Relaxed structures: AgNCO

In AgNCO, one O atom in 8 was replaced by H, As or Se. All runs used one cell of 32 atoms, in which the atoms and the lattice relaxed.

H substituting for O in AgNCO (P21/m), 1 in 8, spin-polarized, relaxed in r2SCAN+D3(BJ):
32
Lattice="-0.0196 6.2217 -5.6021 -0.0196 -6.2217 -5.6021 -6.5272 0 -5.6335" pbc="T T T"
C -5.535 -1.555 -14.488
O -5.103 -1.555 -13.384
N -3.909 1.69 -12.541
Ag -3.389 0.056 -11.269
Ag -6.43 -3.127 -11.152
Ag -6.43 0.016 -11.152
Ag -0.078 0.038 -11.192
N -2.714 -1.555 -10.063
N -5.934 4.666 -10.01
N -5.879 -1.555 -9.838
O -4.72 -4.779 -9.162
O -4.72 1.668 -9.162
O -1.474 1.477 -9.101
C -2.323 -1.555 -8.929
C -5.551 -1.555 -8.68
C -2.234 4.666 -8.744
C -4.301 -4.64 -8.06
C -4.301 1.529 -8.06
C -1.046 1.489 -7.994
O -1.921 -1.555 -7.811
H -5.228 -1.555 -7.664
O -1.872 4.666 -7.613
N -0.636 -4.608 -6.868
N -3.89 1.421 -6.939
N -0.636 1.497 -6.868
Ag -3.369 3.055 -5.667
Ag -3.172 -3.074 -5.612
Ag -3.172 -0.036 -5.612
Ag -0.059 3.072 -5.59
N -2.555 -1.555 -4.289
O -1.455 1.634 -3.499
C -1.027 1.621 -2.391

H substituting for O in AgNCO (P21/m), 1 in 8, spin-polarized, relaxed in rVV10:
32
Lattice="0.1649 6.5167 -5.6677 0.1649 -6.5167 -5.6677 -6.356 0 -5.4851" pbc="T T T"
C -5.163 -1.629 -14.415
O -4.704 -1.629 -13.31
N -3.305 1.719 -12.573
Ag -2.995 0.043 -11.269
Ag 0.32 0.015 -11.319
Ag -6.11 -3.282 -11.12
Ag -6.11 0.023 -11.12
N -2.569 -1.629 -10.011
N -5.798 4.888 -9.864
N -5.733 -1.629 -9.789
O -1.15 1.578 -9.206
O -4.403 -4.984 -9.118
O -4.403 1.726 -9.118
C -2.116 -1.629 -8.889
C -2.054 4.888 -8.759
C -5.424 -1.629 -8.625
C -0.682 1.62 -8.102
C -3.943 -4.875 -8.017
C -3.943 1.617 -8.017
O -1.676 -1.629 -7.772
H -5.13 -1.629 -7.592
O -1.649 4.888 -7.631
N -0.208 -4.904 -6.99
N -0.208 1.646 -6.99
N -3.47 1.539 -6.906
Ag 0.155 3.243 -5.651
Ag -3.006 -3.226 -5.574
Ag -3.006 -0.033 -5.574
Ag -3.16 3.215 -5.601
N -2.617 -1.629 -4.232
O -1.315 1.68 -3.538
C -0.847 1.639 -2.434

As substituting for O in AgNCO (P21/m), 1 in 8, spin-polarized, relaxed in r2SCAN+D3(BJ):
32
Lattice="0.1309 6.4522 -5.5121 0.1309 -6.4522 -5.5121 -6.5972 0 -5.3748" pbc="T T T"
C -5.499 -1.613 -13.929
O -4.898 -1.613 -12.901
N -3.496 1.402 -12.314
Ag 0.144 -0.025 -11.017
Ag -6.448 -3.2 -10.93
Ag -3.078 -3.142 -10.913
Ag -3.078 -0.084 -10.913
Ag -6.448 -0.026 -10.93
N -5.952 -1.613 -9.643
N -2.672 -1.613 -9.534
N -6.273 4.839 -9.426
O -4.622 -5.034 -8.971
O -1.201 1.635 -9.046
O -4.622 1.808 -8.971
C -2.187 4.839 -8.692
C -5.615 -1.613 -8.5
C -2.126 -1.613 -8.47
C -4.13 -5.056 -7.889
C -0.799 1.599 -7.928
C -4.13 1.83 -7.889
O -1.822 4.839 -7.562
O -1.61 -1.613 -7.4
N -0.399 -4.801 -6.799
As -5.045 -1.613 -6.778
N -0.399 1.574 -6.799
N -3.627 1.824 -6.802
Ag -3.144 -3.321 -5.585
Ag -3.144 0.095 -5.585
Ag 0.013 3.251 -5.504
N -2.669 -1.613 -4.33
O -1.332 1.591 -3.534
C -0.93 1.627 -2.415

As substituting for O in AgNCO (P21/m), 1 in 8, spin-polarized, relaxed in rVV10:
32
Lattice="0.21 6.68 -5.5733 0.21 -6.68 -5.5733 -6.5632 0 -5.339" pbc="T T T"
C -5.364 -1.67 -14.046
O -4.752 -1.67 -13.012
N -3.265 1.48 -12.351
Ag 0.309 -0.031 -11.162
Ag -6.338 -3.325 -10.974
Ag -2.959 -3.262 -10.969
Ag -2.959 -0.078 -10.969
Ag -6.338 -0.015 -10.974
N -5.951 -1.67 -9.706
N -2.645 -1.67 -9.607
N -6.233 5.01 -9.487
O -1.081 1.692 -9.12
O -4.506 -5.223 -8.955
O -4.506 1.883 -8.955
C -2.129 5.01 -8.744
C -5.601 -1.67 -8.555
C -2.058 -1.67 -8.55
C -0.648 1.658 -8.001
C -4 -5.225 -7.868
C -4 1.885 -7.868
O -1.756 5.01 -7.605
O -1.512 -1.67 -7.483
N -0.208 -4.981 -6.874
N -0.208 1.641 -6.874
As -4.991 -1.67 -6.815
N -3.475 1.86 -6.777
Ag -3.076 -3.426 -5.575
Ag -3.076 0.086 -5.575
Ag 0.099 3.371 -5.588
N -2.704 -1.67 -4.328
O -1.291 1.648 -3.546
C -0.858 1.682 -2.427

Se substituting for O in AgNCO (P21/m), 1 in 8, relaxed in r2SCAN+D3(BJ):
32
Lattice="-0.1625 6.2946 -5.643 -0.1625 -6.2946 -5.643 -6.9117 0 -5.8468" pbc="T T T"
C -6.102 -1.574 -14.692
C -4.814 1.408 -13.689
O -5.644 -1.574 -13.594
N -4.438 1.411 -12.549
Ag -3.691 3.042 -11.378
Ag -3.56 -0.055 -11.327
Ag -0.397 -0.006 -11.249
N -6.448 -1.574 -10.442
N -6.389 4.721 -10.159
N -2.803 -1.574 -10.083
C -6.032 -1.574 -9.331
O -5.057 -4.873 -9.16
O -5.057 1.725 -9.16
O -1.716 1.7 -9.194
C -2.647 4.721 -9.104
C -2.403 -1.574 -8.952
C -1.332 1.662 -8.071
C -4.652 1.74 -8.047
O -2.244 4.721 -7.991
O -1.977 -1.574 -7.847
Se -5.383 -1.574 -7.709
N -0.976 -4.774 -6.927
N -0.976 1.627 -6.927
N -4.276 1.737 -6.906
Ag -0.265 -3.137 -5.812
Ag -0.265 -0.01 -5.812
Ag -3.529 0.105 -5.735
Ag -3.398 3.203 -5.684
Ag -0.235 3.154 -5.606
N -2.863 -1.574 -4.604
O -1.553 1.448 -3.551
C -1.169 1.486 -2.428

Se substituting for O in AgNCO (P21/m), 1 in 8, relaxed in rVV10:
32
Lattice="0.0666 6.6054 -5.6858 0.0666 -6.6054 -5.6858 -6.7046 0 -5.6165" pbc="T T T"
C -5.614 -1.651 -14.517
O -5.089 -1.651 -13.437
N -3.723 1.515 -12.57
Ag -3.163 -3.244 -11.287
Ag -3.163 -0.059 -11.287
Ag 0.039 -0.016 -11.308
Ag -3.194 3.2 -11.344
N -6.211 -1.651 -10.233
N -2.661 -1.651 -9.994
N -6.22 4.954 -9.913
O -1.349 1.829 -9.228
O -4.729 -5.078 -9.102
C -5.785 -1.651 -9.113
O -4.729 1.776 -9.102
C -2.365 4.954 -9.038
C -2.17 -1.651 -8.888
C -0.915 1.768 -8.113
C -4.259 -5.094 -8.001
C -4.259 1.791 -8.001
O -1.936 4.954 -7.924
O -1.684 -1.651 -7.795
Se -5.12 -1.651 -7.473
N -0.483 -5.017 -6.983
N -0.483 1.714 -6.983
N -3.79 1.787 -6.884
Ag -0.003 -3.307 -5.844
Ag -0.003 0.004 -5.844
Ag -3.26 0.103 -5.658
Ag -0.027 3.319 -5.622
N -2.857 -1.651 -4.492
O -1.415 1.474 -3.542
C -0.981 1.535 -2.427
